Relaxed structures from a DFT study of Sc on Si's site in Si3N4 (P31c)

They can include metastable forms and reference structures, such as a clean host or a free molecule. Learned potentials proposed many of the starting structures, and made any amorphous part.

A periodic cell (N96ScSi71, charge -2, atomic moments summing to 0.5 μB), relaxed in r2SCAN:
168
Lattice="0 13.4278 0 11.6288 6.7139 0 -3.8763 6.7139 -11.2395" pbc="T T T"
Si 2.522 23.583 -11.238
N -2.72 8.896 -11.039
N 1.254 11.325 -11.018
N 5.284 13.387 -11.025
N -2.437 13.529 -10.974
N 1.21 15.569 -11.028
N -2.617 18.003 -11.035
N 5.018 18.078 -11.006
N 1.425 20.119 -11.025
N 5.07 22.28 -11.028
N 2.724 9.35 -9.704
N -1.652 11.128 -9.716
N 2.851 13.129 -9.71
N -1.145 16.058 -9.723
N 2.168 17.83 -9.706
N -1.024 19.831 -9.716
N 6.725 19.831 -9.714
N 6.055 24.536 -9.714
Si 1.321 12.317 -9.596
Si -1.626 12.866 -9.599
Si 6.116 12.854 -9.606
N 0.008 13.439 -9.586
N 7.759 13.383 -9.597
Si 0.323 15.137 -9.6
Si 8.019 15.098 -9.59
Si -2.556 19.005 -9.618
Si 5.179 19.003 -9.624
Si 2.249 19.566 -9.597
N 3.865 20.161 -9.57
Si 4.187 21.843 -9.598
N 6.667 16.024 -9.353
N 0.021 8.955 -8.762
N 7.745 22.37 -8.757
N 3.876 15.674 -8.708
Si -1.344 9.978 -8.453
Si -2.312 16.309 -8.466
Si -0.233 7.273 -8.435
Si 1.579 9.614 -8.436
Si 3.663 13.984 -8.43
Si 2.53 16.71 -8.426
Si 7.526 20.677 -8.443
Si 6.399 23.412 -8.442
Si 5.445 16.342 -8.324
N -2.556 8.768 -8.246
N 1.213 11.3 -8.212
N -2.458 13.441 -8.206
N 5.29 13.428 -8.198
N 1.246 15.549 -8.211
N -2.667 17.994 -8.23
N 5.059 18.035 -8.186
N 1.413 20.165 -8.214
N 5.119 22.261 -8.213
N -1.022 7.017 -6.893
N 2.178 9.032 -6.902
N -1.162 10.802 -6.913
N 6.589 10.808 -6.909
N 2.839 13.728 -6.9
N -1.689 15.739 -6.945
N 2.707 17.535 -6.891
N 6.722 20.446 -6.902
Si 2.235 7.298 -6.792
Si 0.305 11.728 -6.793
Si 8.056 11.74 -6.82
N -0.007 13.431 -6.784
N 7.741 13.44 -6.803
Si -1.64 14.006 -6.787
Si 6.104 14.014 -6.777
Si 9.074 14.548 -6.805
Si 1.314 14.553 -6.789
N 5.946 15.732 -6.76
Si 4.176 18.457 -6.778
N 3.865 20.158 -6.768
Si 5.192 21.264 -6.793
N 0.013 17.92 -5.979
N 3.865 11.188 -5.94
N 7.737 17.89 -5.925
Si -1.344 16.895 -5.705
Si -0.216 6.167 -5.623
Si 2.515 10.157 -5.629
Si 5.442 10.542 -5.63
Si 3.645 12.874 -5.622
Si 6.373 16.873 -5.572
Si 1.567 17.248 -5.625
Si 9.319 17.238 -5.639
Si 7.52 19.583 -5.623
N 1.422 6.703 -5.395
N 5.081 8.853 -5.412
N 1.24 11.32 -5.407
N 9.005 11.336 -5.449
N 5.29 13.38 -5.399
N 1.21 15.563 -5.405
N 8.948 15.555 -5.415
N 5.098 18.039 -5.385
N 9.166 20.107 -5.406
N -1.176 16.062 -4.218
N -1.025 6.399 -4.089
N 2.713 9.325 -4.109
N 6.05 11.113 -4.097
N 2.834 13.122 -4.09
N 2.172 17.827 -4.089
N 9.965 17.797 -4.12
N 6.707 19.83 -4.101
Si 2.239 6.133 -3.969
N 3.866 6.714 -3.97
Si 4.186 8.412 -3.989
Si 1.295 12.313 -3.978
Si 9.061 12.304 -4.001
Si 6.114 12.844 -3.976
N -0.028 13.43 -3.978
N 7.744 13.428 -3.999
Si 0.275 15.14 -3.986
Si 8.062 15.127 -3.982
N 6.602 16.061 -4.049
Si 5.187 19.026 -3.973
Si 9.972 19.532 -3.966
N 7.69 8.91 -3.246
N 0.005 8.938 -3.142
N 3.883 15.666 -3.148
Si 9.259 9.582 -2.982
Si 7.549 7.224 -2.819
Si -0.222 7.255 -2.804
Si 1.575 9.591 -2.831
Si 6.39 9.966 -2.836
Si 3.643 13.985 -2.814
Si 5.445 16.326 -2.796
Si 2.526 16.693 -2.818
Si 10.283 16.687 -2.827
N 8.909 11.268 -2.651
N 1.428 6.742 -2.584
N 5.094 8.83 -2.596
N 1.211 11.272 -2.613
N 5.287 13.451 -2.594
N 1.246 15.535 -2.614
N 9.002 15.536 -2.605
N 5.104 18.016 -2.588
N 9.118 19.985 -2.569
N 9.934 8.858 -1.679
N 2.779 4.056 -1.288
N 6.72 7.027 -1.284
N 2.21 9.036 -1.304
N 6.585 10.79 -1.309
N 2.847 13.759 -1.274
N 10.602 13.769 -1.275
N 6.04 15.74 -1.266
N 10.479 17.491 -1.286
Si 4.205 5.014 -1.17
N 3.88 6.713 -1.162
Si 2.252 7.306 -1.157
Si 10.032 7.289 -1.168
Si 5.193 7.84 -1.175
Si 0.325 11.698 -1.18
Si 8.072 11.71 -1.168
N 0.031 13.374 -1.198
N 7.744 13.433 -1.206
Si 6.124 14.004 -1.173
Si 9.061 14.548 -1.174
Si 1.286 14.555 -1.167
N 0.188 4.639 -0.466
N 3.886 11.198 -0.33
N 7.744 17.896 -0.325
Sc 10.412 9.918 -0.069
Si 1.599 3.864 -0.022
Si 7.532 6.16 -0.011
Si 2.545 10.153 -0.021
Si 5.46 10.541 -0.015
Si 3.657 12.884 -0.011
Si 11.439 12.905 -0.009
Si 9.321 17.253 -0.011

A periodic cell (N96ScSi71, charge -3), relaxed in r2SCAN:
168
Lattice="0 13.4278 0 11.6288 6.7139 0 -3.8763 6.7139 -11.2395" pbc="T T T"
Si 1.609 17.242 -11.237
Si 7.533 19.598 -11.226
Si 2.518 23.563 -11.235
Si 5.457 24.014 -11.201
N 5.287 13.295 -11.119
N -2.737 8.856 -11.015
N 1.244 11.302 -11.011
N -2.449 13.495 -10.983
N 1.219 15.552 -11.031
Sc 6.434 16.681 -11.017
N -2.574 17.929 -11.049
N 5.006 18.149 -11.034
N 1.442 20.107 -11.025
N 5.077 22.299 -11.021
N 2.712 9.326 -9.704
N -1.651 11.116 -9.715
N 2.849 13.125 -9.713
N -1.128 16.024 -9.712
N 2.178 17.821 -9.692
N -0.953 19.752 -9.7
N 6.714 19.843 -9.699
N 6.078 24.605 -9.707
Si 1.331 12.306 -9.595
Si -1.627 12.858 -9.603
Si 6.184 13.15 -9.608
N 7.937 13.226 -9.621
N 0.013 13.424 -9.584
Si 8.124 14.912 -9.567
Si 0.351 15.121 -9.588
Si -2.447 18.865 -9.6
Si 5.197 18.939 -9.564
Si 2.281 19.558 -9.589
N 3.883 20.163 -9.562
Si 4.198 21.836 -9.595
N 6.446 15.043 -9.549
N 0.002 8.929 -8.756
N 3.93 15.671 -8.732
N 7.745 22.374 -8.744
Si 5.631 16.4 -8.592
Si -1.349 9.972 -8.452
Si 6.391 23.457 -8.472
Si -0.207 7.235 -8.429
Si 1.568 9.594 -8.439
Si 3.68 13.99 -8.421
Si -2.297 16.256 -8.435
Si 2.603 16.701 -8.412
Si 7.514 20.687 -8.44
N -2.602 8.799 -8.227
N 1.203 11.28 -8.215
N -2.459 13.444 -8.214
N 1.277 15.541 -8.209
N -2.592 17.933 -8.178
N 1.434 20.159 -8.199
N 5.12 22.275 -8.208
N 5.225 13.292 -8.129
N 4.919 18.075 -8.126
N -1.032 7.004 -6.899
N 2.16 9.036 -6.894
N -1.168 10.788 -6.911
N 6.605 10.79 -6.901
N 2.83 13.727 -6.891
N -1.68 15.704 -6.901
N 6.062 15.759 -6.911
N 2.665 17.516 -6.852
N 6.716 20.451 -6.896
Si 2.23 7.305 -6.768
Si 0.306 11.711 -6.794
Si 8.065 11.718 -6.819
N -0.004 13.411 -6.785
N 7.735 13.419 -6.819
Si -1.636 13.978 -6.791
Si 6.089 14.032 -6.823
Si 1.314 14.546 -6.79
Si 9.055 14.531 -6.8
Si 5.183 21.271 -6.794
Si 4.117 18.461 -6.731
N 3.846 20.182 -6.703
N 3.874 11.188 -5.926
N -0.022 17.896 -5.93
N 7.729 17.887 -5.921
Si -0.239 6.152 -5.613
Si 2.524 10.158 -5.626
Si 5.455 10.537 -5.633
Si 3.658 12.882 -5.63
Si -1.372 16.86 -5.645
Si 6.355 16.853 -5.641
Si 1.535 17.227 -5.603
Si 9.305 17.225 -5.64
Si 7.506 19.574 -5.632
N 1.398 6.691 -5.386
N 5.085 8.853 -5.401
N 1.237 11.306 -5.405
N 8.987 11.313 -5.423
N 5.29 13.425 -5.395
N 1.18 15.541 -5.391
N 8.953 15.541 -5.414
N 5.081 18.013 -5.37
N 9.161 20.082 -5.422
N -1.188 2.608 -4.134
N -1.043 6.397 -4.081
N 2.712 9.318 -4.106
N 6.054 11.112 -4.095
N 2.835 13.111 -4.087
N 6.581 16.043 -4.088
N 2.152 17.812 -4.069
N 9.967 17.778 -4.126
N 6.687 19.83 -4.11
Si 2.224 6.121 -3.965
Si 4.185 8.402 -3.986
Si 1.303 12.294 -3.976
Si 9.05 12.285 -3.986
Si 6.108 12.849 -3.987
N -0.029 13.405 -3.975
N 7.741 13.42 -3.998
Si 0.27 15.114 -3.972
Si 8.053 15.122 -3.987
Si 5.173 19.008 -3.97
Si 9.976 19.506 -4.008
N 3.854 6.701 -3.949
N 7.719 8.914 -3.185
N 0.004 8.929 -3.129
N 3.864 15.654 -3.138
Si -0.236 7.246 -2.793
Si 7.516 7.227 -2.83
Si 1.575 9.581 -2.825
Si 9.298 9.56 -2.839
Si 6.399 9.969 -2.827
Si 3.636 13.97 -2.807
Si 5.437 16.31 -2.815
Si 2.509 16.678 -2.802
Si 10.279 16.681 -2.815
N 1.409 6.716 -2.578
N 5.106 8.816 -2.597
N 1.211 11.265 -2.601
N 8.925 11.261 -2.626
N 5.279 13.44 -2.594
N 1.234 15.51 -2.598
N 8.993 15.537 -2.608
N 5.084 17.996 -2.585
N 9.102 19.996 -2.642
N 9.921 8.842 -1.471
N 2.751 4.039 -1.268
N 6.708 6.992 -1.295
Si 9.965 7.193 -1.26
N 2.23 8.999 -1.317
N 6.587 10.799 -1.306
N 2.839 13.731 -1.26
N 10.594 13.76 -1.265
N 6.025 15.736 -1.276
N 10.475 17.492 -1.283
Si 4.193 4.989 -1.159
N 3.874 6.69 -1.157
Si 2.245 7.274 -1.159
Si 5.191 7.819 -1.175
Si 0.327 11.676 -1.152
Si 8.061 11.743 -1.182
N -0.002 13.364 -1.178
N 7.735 13.46 -1.228
Si 6.117 14.006 -1.178
Si 1.274 14.53 -1.159
Si 9.058 14.565 -1.159
N 0.124 4.585 -0.392
N 3.911 11.165 -0.342
N 7.728 17.872 -0.328
Si 1.564 3.84 -0.002
Si 7.526 6.129 -0.01
Si 2.585 10.098 -0.03
Si 3.687 12.85 -0.012

A periodic cell (N48ScSi35, charge -2, atomic moments summing to 0.4 μB), relaxed in r2SCAN:
84
Lattice="3.8763 -6.7139 5.6197 -7.7525 0 5.6197 -3.8763 -6.7139 -5.6197" pbc="T T T"
N -3.863 -6.761 -3.965
N -2.672 -8.889 -2.584
N -2.581 -4.612 -2.591
N -6.345 -6.712 -2.547
N -5.052 -9.335 -1.309
N -1.024 -6.361 -1.266
N -1.158 -2.622 -1.284
Si -3.586 -8.4 -1.158
N -3.885 -6.682 -1.199
N -8.775 -6.378 -1.227
Si -2.559 -5.578 -1.154
N -5.645 -4.413 -1.166
Si -5.524 -6.143 -1.093
Sc -1.273 -10.088 -0.054
Si -6.208 -9.609 -0.039
Si -7.928 -7.252 0.035
Si -0.178 -7.199 -0.005
Si -5.273 -3.227 0.012
Si -2.318 -2.864 -0.01
N -2.668 -4.541 0.208
N -2.775 -8.752 0.255
N -6.277 -6.792 0.31
N -5.672 -9.108 1.512
N -1.038 -7.015 1.505
N -5.025 -4.031 1.54
N -1.693 -2.307 1.525
Si -2.581 -7.82 1.643
N -8.775 -7.035 1.555
N -3.849 -6.642 1.635
Si -3.569 -4.975 1.629
Si 0.3 -11.772 1.706
Si -10.302 -7.868 1.653
Si -1.638 -0.568 1.665
N -1.149 -10.968 1.768
Si -5.401 -7.414 1.825
N -0.027 -4.51 2.425
N -3.866 -11.183 2.509
N -7.742 -4.464 2.47
Si 1.547 -3.869 2.722
Si -4.101 -12.859 2.84
Si -5.225 -10.154 2.809
Si -0.235 -6.202 2.793
Si -7.969 -6.15 2.822
Si -6.178 -3.808 2.791
Si -1.349 -3.45 2.788
Si -9.09 -3.437 2.797
Si -2.294 -10.542 2.894
N -6.5 -11.341 3.019
N 1.342 -6.883 3.025
N -2.643 -4.576 3.021
N -6.552 -2.124 3.009
N -2.538 -8.838 3.051
N -6.351 -6.667 3.074
N 2.191 -4.618 4.068
Si -3.623 -8.386 4.329
N -1.03 -6.383 4.343
N -5.566 -4.368 4.315
N -4.975 -9.47 4.388
Si 2.221 -6.251 4.377
Si -2.57 -5.582 4.435
Si -7.43 -1.72 4.448
Si -6.466 -12.309 4.458
N -3.887 -6.676 4.482
Si -5.509 -6.097 4.467
N -7.556 -8.774 5.189
N -3.887 -2.212 5.24
N -0.018 -8.932 5.311
Si -6.157 -9.605 5.611
Si -0.237 -7.246 5.628
Si -5.215 -3.248 5.575
N -6.683 -11.274 5.83
N -2.661 -8.761 5.794
N 1.422 -6.747 5.837
N -2.686 -4.579 5.814
N -6.509 -2.126 5.835
N -6.316 -6.585 5.901
N -5.525 -9.038 7.131
N -5.024 -4.055 7.088
Si -2.583 -7.815 7.237
Si -5.517 -7.303 7.248
N -1.037 -7.002 7.17
N -3.898 -6.693 7.285
Si -3.573 -4.991 7.253
N -3.877 -6.758 10.075

A periodic cell (N96ScSi71, charge -3), relaxed in r2SCAN:
168
Lattice="0 13.4278 0 11.6288 6.7139 0 -3.8763 6.7139 -11.2395" pbc="T T T"
Si 1.537 17.237 -11.208
N -2.78 8.886 -11.062
N 5.296 13.39 -11.052
N 1.252 11.343 -11.026
N -2.436 13.541 -10.977
N 1.15 15.54 -11.031
N -2.635 18.001 -11.025
N 1.273 20.362 -11.01
N 5.085 22.292 -11.019
N 5.035 18.216 -10.919
Si 2.351 19.45 -9.881
N 2.731 9.379 -9.717
N -1.679 11.118 -9.723
N 2.85 13.129 -9.707
N -1.148 16.068 -9.713
N -1.065 19.849 -9.724
N 6.776 19.864 -9.682
N 6.067 24.551 -9.714
Si 1.317 12.311 -9.592
Si -1.634 12.859 -9.606
Si 6.117 12.865 -9.615
N -0.003 13.419 -9.58
N 7.748 13.419 -9.613
Si 0.303 15.121 -9.587
Si 8.017 15.137 -9.582
N 6.567 15.968 -9.565
N 1.939 17.733 -9.576
Si -2.572 19.02 -9.615
Si 4.192 21.873 -9.581
Si 5.231 19.086 -9.512
N 3.917 20.215 -9.46
N 0.006 8.943 -8.763
N 3.847 15.68 -8.697
N 7.756 22.396 -8.738
Si -0.163 7.23 -8.473
Si -1.345 9.97 -8.46
Si -2.301 16.331 -8.453
Si 1.573 9.586 -8.449
Si 3.652 13.987 -8.423
Si 5.436 16.326 -8.392
Si 2.462 16.676 -8.376
Si 7.556 20.712 -8.42
Si 6.407 23.436 -8.424
N 1.47 20.138 -8.305
N -2.611 8.814 -8.231
N 1.206 11.281 -8.217
N -2.443 13.446 -8.204
N 5.287 13.437 -8.213
N 1.231 15.467 -8.184
N -2.676 18.011 -8.229
N 5.125 22.301 -8.193
N 5.112 18.022 -8.149
N -1.006 7.008 -6.928
Si 2.241 7.249 -6.868
N 2.193 9.008 -6.921
N -1.167 10.786 -6.92
N 6.599 10.822 -6.891
N 2.854 13.696 -6.891
N -1.68 15.736 -6.942
N 2.718 17.498 -6.857
N 6.729 20.457 -6.9
Si 0.306 11.698 -6.794
Si 8.075 11.739 -6.795
N -0.004 13.397 -6.762
N 7.751 13.435 -6.808
Si -1.625 14.005 -6.789
Si 6.115 13.999 -6.784
Si 1.322 14.506 -6.766
Si 9.09 14.532 -6.816
N 6.002 15.724 -6.837
Si 4.179 18.432 -6.769
N 3.885 20.134 -6.75
Si 5.188 21.268 -6.795
N 0.011 17.895 -5.952
N 3.882 11.167 -5.928
N 7.739 17.881 -5.939
Si -1.35 16.872 -5.673
Si -0.224 6.158 -5.63
Si 2.53 10.125 -5.64
Si 5.464 10.534 -5.604
Si 3.667 12.851 -5.616
Si 6.38 16.852 -5.604
Si 1.566 17.234 -5.603
Si 9.315 17.214 -5.65
Si 7.518 19.572 -5.636
N 1.425 6.686 -5.434
N 5.093 8.846 -5.406
N 1.247 11.286 -5.414
N 9.024 11.331 -5.446
N 5.311 13.366 -5.397
N 1.23 15.537 -5.397
N 8.951 15.535 -5.422
N 5.1 18.005 -5.381
N 9.166 20.091 -5.424
N -1.181 15.971 -4.224
N -1.024 6.412 -4.099
N 2.721 9.317 -4.104
N 6.068 11.097 -4.066
N 2.834 13.107 -4.101
N 6.595 16.035 -4.08
N 2.163 17.832 -4.074
N 9.976 17.773 -4.142
N 6.693 19.809 -4.12
Si 2.228 6.145 -3.992
N 3.86 6.714 -3.979
Si 4.2 8.409 -3.984
Si 1.306 12.283 -3.988
N -0.021 13.394 -3.976
N 7.766 13.397 -3.98
Si 0.277 15.106 -4.002
Si 8.067 15.094 -3.986
Si 5.168 19.02 -3.99
Si 9.979 19.5 -4.01
Si 9.087 12.226 -3.92
Si 6.139 12.83 -3.95
N 7.733 8.865 -3.24
N 3.858 15.669 -3.165
N 0.01 8.939 -3.14
Si 9.3 9.566 -2.937
Si 7.519 7.206 -2.839
Si -0.234 7.253 -2.81
Si 1.58 9.584 -2.828
Si 6.469 9.952 -2.803
Si 3.622 13.985 -2.826
Si 5.426 16.34 -2.837
Si 2.506 16.691 -2.815
Si 10.282 16.676 -2.832
N 1.426 6.753 -2.593
N 5.129 8.811 -2.608
N 9.029 11.187 -2.637
N 1.216 11.266 -2.61
N 5.266 13.471 -2.603
N 1.22 15.535 -2.624
N 8.994 15.547 -2.611
N 5.074 18.021 -2.608
N 9.082 19.918 -2.623
N 9.969 8.765 -1.614
N 2.763 4.04 -1.276
N 6.714 7.013 -1.288
Si 9.97 7.154 -1.28
N 2.214 9.044 -1.297
N 6.572 10.681 -1.251
N 2.784 13.748 -1.308
N 10.594 13.797 -1.269
N 6.014 15.824 -1.3
N 10.476 17.492 -1.293
Si 4.191 5.008 -1.177
N 3.87 6.705 -1.174
Si 2.251 7.312 -1.164
Si 5.184 7.836 -1.182
Si 0.327 11.683 -1.179
N -0.009 13.356 -1.184
N 7.657 13.548 -1.2
Si 6.038 14.107 -1.169
Si 1.243 14.551 -1.191
Si 9.034 14.553 -1.175
N 0.169 4.664 -0.456
Si 7.509 11.948 -0.489
N 3.869 11.239 -0.332
N 7.756 17.913 -0.319
Sc 10.241 10.139 -0.204
Si 1.564 3.855 -0.027
Si 7.527 6.168 -0.008
Si 2.551 10.171 -0.013
Si 3.623 12.938 -0.014
Si 11.431 12.945 -0.004
Si 6.399 16.896 -0.007
Si 9.327 17.252 -0.007

A periodic cell (N48ScSi35, charge -3), relaxed in r2SCAN:
84
Lattice="3.8763 -6.7139 5.6197 -7.7525 0 5.6197 -3.8763 -6.7139 -5.6197" pbc="T T T"
N -3.748 -6.726 -3.994
Si -5.128 -7.593 -3.304
N -2.535 -8.91 -2.624
N -2.589 -4.554 -2.61
N -6.336 -6.632 -2.501
Si -3.803 -8.298 -1.449
N -8.783 -6.375 -1.277
N -1.022 -6.319 -1.288
N -1.138 -2.617 -1.271
Si -2.552 -5.499 -1.156
N -5.703 -4.302 -1.195
N -3.906 -6.497 -1.108
Si -5.53 -6.005 -1.1
Sc -1.433 -10.006 -0.142
Si -6.159 -9.672 0.011
Si -7.944 -7.252 -0.029
Si -0.214 -7.203 -0.027
Si -5.244 -3.199 0.017
Si -2.309 -2.794 0.032
N -2.876 -8.606 0.083
N -2.65 -4.504 0.234
N -6.334 -6.695 0.25
Si -2.65 -7.805 1.53
N -8.708 -7.024 1.519
N -1.079 -7.024 1.486
N -5.029 -4.04 1.526
N -5.621 -9.024 1.552
Si -10.217 -7.858 1.635
Si -3.574 -4.985 1.621
N -1.719 -2.389 1.594
Si 0.299 -11.736 1.663
N -1.139 -10.869 1.716
Si -5.527 -7.286 1.654
N -3.938 -6.655 1.686
N -0.015 -4.557 2.402
N -3.89 -11.172 2.47
N -7.734 -4.451 2.467
Si 1.555 -3.887 2.704
Si -4.067 -12.859 2.796
Si -2.321 -10.507 2.829
Si -5.237 -10.159 2.804
Si -0.241 -6.239 2.788
Si -7.967 -6.135 2.806
Si -6.173 -3.798 2.783
Si -1.357 -3.557 2.823
Si -9.086 -3.41 2.793
N -6.518 -11.316 3.014
N -2.707 -8.809 2.971
N 1.337 -6.903 3
N -6.336 -6.674 3.045
N -2.666 -4.658 3.028
N -6.535 -2.122 3.011
N 2.233 -4.642 4.028
N -4.996 -9.37 4.334
N -1.047 -6.42 4.336
N -5.542 -4.377 4.292
Si -6.475 -12.304 4.448
Si -3.562 -8.408 4.422
Si 2.204 -6.273 4.41
N -1.12 -2.918 4.419
N -3.901 -6.72 4.472
Si -5.508 -6.107 4.456
Si -2.568 -5.619 4.456
Si -7.418 -1.702 4.452
N -7.6 -8.779 5.165
N -0.018 -8.921 5.302
N -3.827 -2.227 5.262
Si -6.187 -9.579 5.583
Si -0.155 -7.217 5.633
Si -5.18 -3.258 5.559
N -6.614 -11.256 5.809
N -2.646 -8.77 5.837
N 1.444 -6.772 5.81
N -6.447 -2.107 5.799
N -6.331 -6.607 5.868
N -2.712 -4.62 5.85
N -5.512 -9.034 7.098
N -5.038 -4.097 7.05
Si -5.529 -7.305 7.234
N -1.025 -6.997 7.158
Si -2.561 -7.795 7.26
N -3.903 -6.71 7.285
Si -3.605 -5.016 7.272
N -3.863 -6.753 10.048

A periodic cell (N96ScSi71, charge -3), relaxed in r2SCAN:
168
Lattice="0 13.4278 0 11.6288 6.7139 0 -3.8763 6.7139 -11.2395" pbc="T T T"
Si 3.668 12.883 -11.228
Si 1.59 17.17 -11.21
Si 2.526 23.623 -11.221
Si 5.472 23.986 -11.221
N 4.882 18.233 -11.138
N -2.746 8.873 -11.049
N 1.25 11.344 -11.01
N 5.318 13.382 -11.049
N -2.447 13.53 -10.97
N 1.146 15.505 -10.996
N -2.607 18.002 -11.019
N 1.405 20.147 -10.975
N 5.121 22.317 -10.985
N 2.724 9.37 -9.698
N -1.684 11.113 -9.725
N 2.854 13.13 -9.699
N -1.167 16.051 -9.698
N 2.148 17.816 -9.677
Si 5.117 19.032 -9.691
N -1.027 19.824 -9.708
N 6.697 19.839 -9.728
N 6.086 24.561 -9.692
Si 1.32 12.32 -9.583
Si -1.647 12.851 -9.598
Si 6.133 12.876 -9.596
N -0.014 13.415 -9.555
N 7.772 13.417 -9.613
Si 0.285 15.112 -9.564
Si 8.035 15.134 -9.579
N 6.587 15.97 -9.562
Si -2.559 19.01 -9.601
Si 2.237 19.557 -9.581
Si 4.189 21.865 -9.588
N 3.834 20.195 -9.524
N 0.011 8.948 -8.756
N 3.864 15.659 -8.709
N 7.732 22.37 -8.74
Si -1.347 9.981 -8.452
Si -0.226 7.26 -8.432
Si 1.574 9.607 -8.428
Si 3.667 13.969 -8.403
Si -2.331 16.315 -8.447
Si 5.451 16.31 -8.387
Si 2.521 16.692 -8.414
Si 7.504 20.674 -8.446
Si 6.398 23.429 -8.409
N 5.058 18.016 -8.251
N -2.593 8.804 -8.223
N 1.207 11.292 -8.207
N -2.479 13.427 -8.208
N 5.305 13.452 -8.219
N 1.231 15.535 -8.194
N -2.685 17.999 -8.216
N 1.407 20.149 -8.191
N 5.116 22.278 -8.199
N -1.024 7.013 -6.898
N 2.176 9.02 -6.898
N -1.165 10.8 -6.918
N 6.596 10.803 -6.869
N 2.83 13.695 -6.895
N -1.693 15.727 -6.938
N 2.722 17.519 -6.887
N 6.714 20.439 -6.902
Si 2.252 7.285 -6.788
Si 0.307 11.718 -6.783
Si 8.056 11.74 -6.777
N -0.014 13.419 -6.774
N 7.746 13.43 -6.806
Si -1.646 13.996 -6.797
Si 1.325 14.526 -6.782
Si 9.06 14.534 -6.794
N 6.022 15.733 -6.839
Si 4.199 18.44 -6.814
N 3.879 20.142 -6.772
Si 5.188 21.273 -6.786
Si 6.083 13.978 -6.718
N 0.025 17.893 -5.976
N 3.851 11.182 -5.938
N 7.748 17.881 -5.931
Si -1.334 16.864 -5.684
Si -0.199 6.151 -5.639
Si 2.522 10.152 -5.622
Si 5.429 10.582 -5.584
Si 3.725 12.889 -5.598
Si 6.391 16.841 -5.594
Si 1.582 17.231 -5.619
Si 9.322 17.221 -5.641
Si 7.513 19.567 -5.632
N 1.435 6.684 -5.403
N 5.069 8.852 -5.41
N 1.226 11.293 -5.397
N 9.04 11.317 -5.434
N 5.304 13.366 -5.395
N 1.227 15.544 -5.401
N 8.962 15.547 -5.411
N 5.113 18.014 -5.413
N 9.161 20.096 -5.418
N -1.162 16.002 -4.204
N -0.953 6.39 -4.095
N 2.716 9.312 -4.1
N 2.845 13.108 -4.081
N 6.613 16.047 -4.056
N 2.167 17.813 -4.077
N 9.986 17.786 -4.137
N 6.697 19.802 -4.108
Si 2.236 6.119 -3.97
N 3.859 6.688 -3.989
Si 4.183 8.386 -3.998
N 6.014 11 -4.022
Si 1.323 12.297 -3.979
Si 9.163 12.269 -3.973
N -0.015 13.405 -3.976
N 7.869 13.404 -3.986
Si 0.299 15.109 -3.992
Si 8.074 15.094 -3.975
Si 5.172 19 -3.995
Si 9.989 19.508 -4.01
Si 6.505 12.508 -3.29
N 7.746 8.857 -3.216
N 3.876 15.659 -3.154
N 0.019 8.95 -3.137
Si 9.319 9.531 -2.921
Si 7.53 7.188 -2.825
Si -0.205 7.268 -2.805
Si 1.59 9.589 -2.82
Si 6.394 9.848 -2.787
Si 3.688 13.964 -2.829
Si 5.442 16.311 -2.811
Si 2.524 16.672 -2.814
Si 10.291 16.694 -2.825
N 1.439 6.744 -2.58
N 5.097 8.721 -2.597
N 9.112 11.216 -2.61
N 1.232 11.27 -2.599
N 1.241 15.521 -2.611
N 9.004 15.577 -2.597
N 5.078 18.002 -2.605
N 9.104 19.928 -2.615
N 5.304 13.499 -2.507
N 9.983 8.777 -1.584
Si 7.829 11.81 -1.433
N 2.759 4.032 -1.275
N 6.723 6.994 -1.274
Si 9.995 7.155 -1.266
N 2.213 9.032 -1.287
N 2.847 13.741 -1.277
N 10.61 13.809 -1.28
N 10.492 17.504 -1.279
Si 4.192 4.986 -1.171
Si 5.183 7.791 -1.151
N 6.627 10.48 -1.187
Si 0.347 11.686 -1.169
N 0.02 13.361 -1.179
Si 1.292 14.538 -1.175
Si 9.07 14.605 -1.15
N 5.992 15.815 -1.237
N 3.863 6.677 -1.149
Si 2.253 7.3 -1.15
N 7.721 13.605 -1.095
Si 6.101 14.102 -1.092
N 0.15 4.646 -0.453
N 3.907 11.179 -0.302
N 7.767 17.912 -0.295
Sc 10.198 10.152 -0.161
Si 1.556 3.847 -0.029
Si 2.557 10.146 0
Si 3.663 12.873 -0.006
Si 11.422 12.935 -0.014
